Relaxed structures: Pt3In7

In Pt3In7, one In atom in 28 (4-fold site) was replaced by Cu or Bi. All runs used one cell of 40 atoms, in which the atoms and the lattice relaxed.

Pt3In7 (Im-3m), relaxed in HSE06:
{"group": "Im-3m", "cell": {"a": 9.496}, "sites": [["In", "12d", 0, 0.25, 0.5], ["In", "16f", 0.1629, 0.1629, 0.1629], ["Pt", "12e", 0, 0, 0.3459]]}

Pt3In7 (Im-3m), relaxed in HSEsol:
{"group": "Im-3m", "cell": {"a": 9.399}, "sites": [["In", "12d", 0, 0.25, 0.5], ["In", "16f", 0.1629, 0.1629, 0.1629], ["Pt", "12e", 0, 0, 0.346]]}

Cu substituting for In (4-fold site) in Pt3In7 (Im-3m), 1 in 28, relaxed in r2SCAN:
{"group": "P-4m2", "cell": {"a": 9.481, "c": 9.459}, "sites": [["Cu", "1c", 0.5, 0.5, 0.5], ["In", "1a", 0, 0, 0], ["In", "1b", 0.5, 0.5, 0], ["In", "1d", 0, 0, 0.5], ["In", "4j", 0, 0.2503, 0.7508], ["In", "4k", 0.2551, 0.5, 0.7292], ["In", "8l", 0.1632, 0.3384, 0.0845], ["In", "8l", 0.1649, 0.3371, 0.4104], ["Pt", "2g", 0, 0.5, 0.5901], ["Pt", "2g", 0, 0.5, 0.8994], ["Pt", "4j", 0, 0.1559, 0.2497], ["Pt", "4k", 0.3467, 0.5, 0.2506]]}

Cu substituting for In (4-fold site) in Pt3In7 (Im-3m), 1 in 28, relaxed in PBEsol:
{"group": "P-4m2", "cell": {"a": 9.424, "c": 9.397}, "sites": [["Cu", "1c", 0.5, 0.5, 0.5], ["In", "1a", 0, 0, 0], ["In", "1b", 0.5, 0.5, 0], ["In", "1d", 0, 0, 0.5], ["In", "4j", 0, 0.2502, 0.7505], ["In", "4k", 0.2545, 0.5, 0.7305], ["In", "8l", 0.1635, 0.3383, 0.0846], ["In", "8l", 0.165, 0.337, 0.4108], ["Pt", "2g", 0, 0.5, 0.5906], ["Pt", "2g", 0, 0.5, 0.8992], ["Pt", "4j", 0, 0.1556, 0.2496], ["Pt", "4k", 0.3473, 0.5, 0.2514]]}

Cu substituting for In (4-fold site) in Pt3In7 (Im-3m), 1 in 28, relaxed in HSE06:
{"group": "P-4m2", "cell": {"a": 9.47, "c": 9.467}, "sites": [["Cu", "1c", 0.5, 0.5, 0.5], ["In", "1a", 0, 0, 0], ["In", "1b", 0.5, 0.5, 0], ["In", "1d", 0, 0, 0.5], ["In", "4j", 0, 0.2505, 0.7505], ["In", "4k", 0.2553, 0.5, 0.73], ["In", "8l", 0.1626, 0.3381, 0.0846], ["In", "8l", 0.1647, 0.3374, 0.4099], ["Pt", "2g", 0, 0.5, 0.5911], ["Pt", "2g", 0, 0.5, 0.8985], ["Pt", "4j", 0, 0.1547, 0.2498], ["Pt", "4k", 0.3466, 0.5, 0.2489]]}

Cu substituting for In (4-fold site) in Pt3In7 (Im-3m), 1 in 28, relaxed in HSEsol:
{"group": "P-4m2", "cell": {"a": 9.374, "c": 9.37}, "sites": [["Cu", "1c", 0.5, 0.5, 0.5], ["In", "1a", 0, 0, 0], ["In", "1b", 0.5, 0.5, 0], ["In", "1d", 0, 0, 0.5], ["In", "4j", 0, 0.2504, 0.7504], ["In", "4k", 0.255, 0.5, 0.7299], ["In", "8l", 0.1627, 0.3383, 0.0846], ["In", "8l", 0.1648, 0.3374, 0.4099], ["Pt", "2g", 0, 0.5, 0.591], ["Pt", "2g", 0, 0.5, 0.898], ["Pt", "4j", 0, 0.1547, 0.2498], ["Pt", "4k", 0.347, 0.5, 0.2493]]}

Bi substituting for In (4-fold site) in Pt3In7 (Im-3m), 1 in 28, relaxed in r2SCAN:
{"group": "P-4m2", "cell": {"a": 9.515, "c": 9.546}, "sites": [["Bi", "1c", 0.5, 0.5, 0.5], ["In", "1a", 0, 0, 0], ["In", "1b", 0.5, 0.5, 0], ["In", "1d", 0, 0, 0.5], ["In", "4j", 0, 0.2503, 0.7503], ["In", "4k", 0.2489, 0.5, 0.7545], ["In", "8l", 0.1613, 0.3353, 0.0865], ["In", "8l", 0.1622, 0.3363, 0.4125], ["Pt", "2g", 0, 0.5, 0.5949], ["Pt", "2g", 0, 0.5, 0.9051], ["Pt", "4j", 0, 0.1537, 0.2503], ["Pt", "4k", 0.3422, 0.5, 0.2452]]}

Bi substituting for In (4-fold site) in Pt3In7 (Im-3m), 1 in 28, relaxed in PBEsol:
{"group": "P-4m2", "cell": {"a": 9.455, "c": 9.49}, "sites": [["Bi", "1c", 0.5, 0.5, 0.5], ["In", "1a", 0, 0, 0], ["In", "1b", 0.5, 0.5, 0], ["In", "1d", 0, 0, 0.5], ["In", "4j", 0, 0.2503, 0.7505], ["In", "4k", 0.249, 0.5, 0.7543], ["In", "8l", 0.1614, 0.3351, 0.0862], ["In", "8l", 0.1624, 0.3362, 0.4125], ["Pt", "2g", 0, 0.5, 0.5954], ["Pt", "2g", 0, 0.5, 0.9044], ["Pt", "4j", 0, 0.1532, 0.2504], ["Pt", "4k", 0.3429, 0.5, 0.2451]]}

Bi substituting for In (4-fold site) in Pt3In7 (Im-3m), 1 in 28, relaxed in HSE06:
{"group": "P-4m2", "cell": {"a": 9.508, "c": 9.529}, "sites": [["Bi", "1c", 0.5, 0.5, 0.5], ["In", "1a", 0, 0, 0], ["In", "1b", 0.5, 0.5, 0], ["In", "1d", 0, 0, 0.5], ["In", "4j", 0, 0.2502, 0.7508], ["In", "4k", 0.2486, 0.5, 0.7546], ["In", "8l", 0.1612, 0.3356, 0.0869], ["In", "8l", 0.1618, 0.3366, 0.4125], ["Pt", "2g", 0, 0.5, 0.5961], ["Pt", "2g", 0, 0.5, 0.9043], ["Pt", "4j", 0, 0.1528, 0.2504], ["Pt", "4k", 0.3437, 0.5, 0.2462]]}

Bi substituting for In (4-fold site) in Pt3In7 (Im-3m), 1 in 28, relaxed in HSEsol:
{"group": "P-4m2", "cell": {"a": 9.41, "c": 9.435}, "sites": [["Bi", "1c", 0.5, 0.5, 0.5], ["In", "1a", 0, 0, 0], ["In", "1b", 0.5, 0.5, 0], ["In", "1d", 0, 0, 0.5], ["In", "4j", 0, 0.2502, 0.7505], ["In", "4k", 0.2486, 0.5, 0.755], ["In", "8l", 0.1613, 0.3356, 0.087], ["In", "8l", 0.1618, 0.3366, 0.4126], ["Pt", "2g", 0, 0.5, 0.5966], ["Pt", "2g", 0, 0.5, 0.9044], ["Pt", "4j", 0, 0.1528, 0.2503], ["Pt", "4k", 0.344, 0.5, 0.2464]]}
